Relaxed structures: RuIn3

A uniaxial stress strained RuIn3 along [100]. Positive strain is tensile. The atoms and the rest of the lattice relaxed, so that the only stress is the imposed one.

RuIn3 (P42/mnm), -0.8% uniaxial strain along [100], relaxed in HSE06 (VASP):
{"group": "Pnnm", "cell": {"a": 6.951, "b": 7.017, "c": 7.294}, "sites": [["In", "2a", 0, 0, 0], ["In", "2b", 0, 0, 0.5], ["In", "8h", 0.1552, 0.6557, 0.2369], ["Ru", "4g", 0.155, 0.3445, 0]]}

RuIn3 (P42/mnm), -0.8% uniaxial strain along [100], relaxed in PBEsol (VASP):
{"group": "Pnnm", "cell": {"a": 6.931, "b": 6.997, "c": 7.259}, "sites": [["In", "2a", 0, 0, 0], ["In", "2b", 0, 0, 0.5], ["In", "8h", 0.1564, 0.6566, 0.2374], ["Ru", "4g", 0.1535, 0.3459, 0]]}

RuIn3 (P42/mnm), -0.8% uniaxial strain along [100], relaxed in r2SCAN (VASP):
{"group": "Pnnm", "cell": {"a": 6.976, "b": 7.043, "c": 7.329}, "sites": [["In", "2a", 0, 0, 0], ["In", "2b", 0, 0, 0.5], ["In", "8h", 0.1553, 0.6556, 0.2364], ["Ru", "4g", 0.1556, 0.3438, 0]]}

RuIn3 (P42/mnm), -1.6% uniaxial strain along [100], relaxed in HSE06 (VASP):
{"group": "Pnnm", "cell": {"a": 6.895, "b": 7.027, "c": 7.321}, "sites": [["In", "2a", 0, 0, 0], ["In", "2b", 0, 0, 0.5], ["In", "8h", 0.1553, 0.6562, 0.2368], ["Ru", "4g", 0.1547, 0.3442, 0]]}

RuIn3 (P42/mnm), -1.6% uniaxial strain along [100], relaxed in PBEsol (VASP):
{"group": "Pnnm", "cell": {"a": 6.875, "b": 7.008, "c": 7.289}, "sites": [["In", "2a", 0, 0, 0], ["In", "2b", 0, 0, 0.5], ["In", "8h", 0.1566, 0.6571, 0.2373], ["Ru", "4g", 0.1531, 0.3457, 0]]}

RuIn3 (P42/mnm), -1.6% uniaxial strain along [100], relaxed in r2SCAN (VASP):
{"group": "Pnnm", "cell": {"a": 6.919, "b": 7.055, "c": 7.358}, "sites": [["In", "2a", 0, 0, 0], ["In", "2b", 0, 0, 0.5], ["In", "8h", 0.1555, 0.6561, 0.2364], ["Ru", "4g", 0.1552, 0.3435, 0]]}

RuIn3 (P42/mnm), -2.4% uniaxial strain along [100], relaxed in HSE06 (VASP):
{"group": "Pnnm", "cell": {"a": 6.839, "b": 7.04, "c": 7.352}, "sites": [["In", "2a", 0, 0, 0], ["In", "2b", 0, 0, 0.5], ["In", "8h", 0.1554, 0.6567, 0.2368], ["Ru", "4g", 0.1543, 0.3439, 0]]}

RuIn3 (P42/mnm), -2.4% uniaxial strain along [100], relaxed in PBEsol (VASP):
{"group": "Pnnm", "cell": {"a": 6.819, "b": 7.02, "c": 7.319}, "sites": [["In", "2a", 0, 0, 0], ["In", "2b", 0, 0, 0.5], ["In", "8h", 0.1568, 0.6575, 0.2373], ["Ru", "4g", 0.1527, 0.3454, 0]]}

RuIn3 (P42/mnm), -2.4% uniaxial strain along [100], relaxed in r2SCAN (VASP):
{"group": "Pnnm", "cell": {"a": 6.863, "b": 7.068, "c": 7.387}, "sites": [["In", "2a", 0, 0, 0], ["In", "2b", 0, 0, 0.5], ["In", "8h", 0.1556, 0.6565, 0.2364], ["Ru", "4g", 0.1548, 0.3432, 0]]}

RuIn3 (P42/mnm), -2.4% uniaxial strain along [100], other dimensions held, relaxed in HSE06 (VASP):
{"group": "Pnnm", "cell": {"a": 6.839, "b": 7.007, "c": 7.266}, "sites": [["In", "2a", 0, 0, 0], ["In", "2b", 0, 0, 0.5], ["In", "8h", 0.1553, 0.6562, 0.2375], ["Ru", "4g", 0.1541, 0.3445, 0]]}

RuIn3 (P42/mnm), -2.4% uniaxial strain along [100], other dimensions held, relaxed in PBEsol (VASP):
{"group": "Pnnm", "cell": {"a": 6.819, "b": 6.987, "c": 7.23}, "sites": [["In", "2a", 0, 0, 0], ["In", "2b", 0, 0, 0.5], ["In", "8h", 0.1567, 0.657, 0.2381], ["Ru", "4g", 0.1525, 0.3461, 0]]}

RuIn3 (P42/mnm), -2.4% uniaxial strain along [100], other dimensions held, relaxed in r2SCAN (VASP):
{"group": "Pnnm", "cell": {"a": 6.863, "b": 7.032, "c": 7.302}, "sites": [["In", "2a", 0, 0, 0], ["In", "2b", 0, 0, 0.5], ["In", "8h", 0.1556, 0.6561, 0.2371], ["Ru", "4g", 0.1545, 0.3439, 0]]}
